Relaxed structures: IrN2

Biaxial strain was applied to IrN2 in the (100) plane. Positive strain is tensile. The atoms and the rest of the lattice relaxed, so that the only stress is the imposed one.

IrN2 (P21/c), relaxed in PBEsol (VASP):
{"group": "P2_1/c", "cell": {"a": 4.831, "b": 4.883, "c": 4.871, "beta": 108.16}, "sites": [["Ir", "4e", 0.2334, 0.5, 0.7207], ["N", "4e", 0.1854, 0.5982, 0.2996], ["N", "4e", 0.3249, 0.0873, 0.6586]]}

IrN2 (P21/c), -0.75% biaxial strain in the (100) plane, relaxed in HSE06 (VASP):
{"group": "P2_1/c", "cell": {"a": 4.825, "b": 4.849, "c": 4.821, "beta": 107.72}, "sites": [["Ir", "4e", 0.2323, 0.0001, 0.22], ["N", "4e", 0.1847, 0.5963, 0.2991], ["N", "4e", 0.3254, 0.0865, 0.6588]]}

IrN2 (P21/c), -0.75% biaxial strain in the (100) plane, relaxed in PBEsol (VASP):
{"group": "P2_1/c", "cell": {"a": 4.84, "b": 4.846, "c": 4.834, "beta": 107.96}, "sites": [["Ir", "4e", 0.2333, 0.0004, 0.2207], ["N", "4e", 0.1849, 0.5984, 0.2993], ["N", "4e", 0.3261, 0.0873, 0.659]]}

IrN2 (P21/c), -0.75% biaxial strain in the (100) plane, relaxed in r2SCAN (VASP):
{"group": "P2_1/c", "cell": {"a": 4.863, "b": 4.878, "c": 4.857, "beta": 107.78}, "sites": [["Ir", "4e", 0.2328, 0, 0.2204], ["N", "4e", 0.1851, 0.5974, 0.2991], ["N", "4e", 0.3257, 0.0868, 0.6592]]}

IrN2 (P21/c), -1.5% biaxial strain in the (100) plane, relaxed in HSE06 (VASP):
{"group": "P2_1/c", "cell": {"a": 4.835, "b": 4.812, "c": 4.785, "beta": 107.54}, "sites": [["Ir", "4e", 0.2322, 0.0005, 0.2201], ["N", "4e", 0.1842, 0.5964, 0.2987], ["N", "4e", 0.3267, 0.0865, 0.6594]]}

IrN2 (P21/c), -1.5% biaxial strain in the (100) plane, relaxed in PBEsol (VASP):
{"group": "P2_1/c", "cell": {"a": 4.85, "b": 4.81, "c": 4.797, "beta": 107.75}, "sites": [["Ir", "4e", 0.2332, 0.0008, 0.2208], ["N", "4e", 0.1844, 0.5985, 0.299], ["N", "4e", 0.3274, 0.0872, 0.6595]]}

IrN2 (P21/c), -1.5% biaxial strain in the (100) plane, relaxed in r2SCAN (VASP):
{"group": "P2_1/c", "cell": {"a": 4.874, "b": 4.841, "c": 4.821, "beta": 107.59}, "sites": [["Ir", "4e", 0.2328, 0.0004, 0.2205], ["N", "4e", 0.1846, 0.5975, 0.2988], ["N", "4e", 0.3269, 0.0867, 0.6597]]}

IrN2 (P21/c), -2.25% biaxial strain in the (100) plane, relaxed in HSE06 (VASP):
{"group": "P2_1/c", "cell": {"a": 4.845, "b": 4.776, "c": 4.748, "beta": 107.35}, "sites": [["Ir", "4e", 0.2321, 0.0009, 0.2202], ["N", "4e", 0.1836, 0.5966, 0.2983], ["N", "4e", 0.3281, 0.0863, 0.66]]}

IrN2 (P21/c), -2.25% biaxial strain in the (100) plane, relaxed in PBEsol (VASP):
{"group": "P2_1/c", "cell": {"a": 4.862, "b": 4.773, "c": 4.761, "beta": 107.52}, "sites": [["Ir", "4e", 0.233, 0.0012, 0.2209], ["N", "4e", 0.1839, 0.5986, 0.2986], ["N", "4e", 0.3289, 0.087, 0.6602]]}

IrN2 (P21/c), -2.25% biaxial strain in the (100) plane, relaxed in r2SCAN (VASP):
{"group": "P2_1/c", "cell": {"a": 4.884, "b": 4.804, "c": 4.784, "beta": 107.38}, "sites": [["Ir", "4e", 0.2326, 0.0008, 0.2206], ["N", "4e", 0.1841, 0.5977, 0.2985], ["N", "4e", 0.3283, 0.0866, 0.6603]]}

IrN2 (P21/c), -2.25% biaxial strain in the (100) plane, other dimensions held, relaxed in HSE06 (VASP):
{"group": "P2_1/c", "cell": {"a": 4.806, "b": 4.776, "c": 4.748, "beta": 107.52}, "sites": [["Ir", "4e", 0.2325, 0.0008, 0.2202], ["N", "4e", 0.184, 0.5968, 0.2984], ["N", "4e", 0.3273, 0.0868, 0.6594]]}

IrN2 (P21/c), -2.25% biaxial strain in the (100) plane, other dimensions held, relaxed in PBEsol (VASP):
{"group": "P2_1/c", "cell": {"a": 4.82, "b": 4.773, "c": 4.761, "beta": 107.77}, "sites": [["Ir", "4e", 0.2334, 0.0011, 0.2209], ["N", "4e", 0.1843, 0.5987, 0.2987], ["N", "4e", 0.3279, 0.0876, 0.6597]]}

IrN2 (P21/c), -2.25% biaxial strain in the (100) plane, other dimensions held, relaxed in r2SCAN (VASP):
{"group": "P2_1/c", "cell": {"a": 4.844, "b": 4.804, "c": 4.784, "beta": 107.58}, "sites": [["Ir", "4e", 0.233, 0.0007, 0.2206], ["N", "4e", 0.1845, 0.5979, 0.2986], ["N", "4e", 0.3274, 0.0871, 0.6598]]}
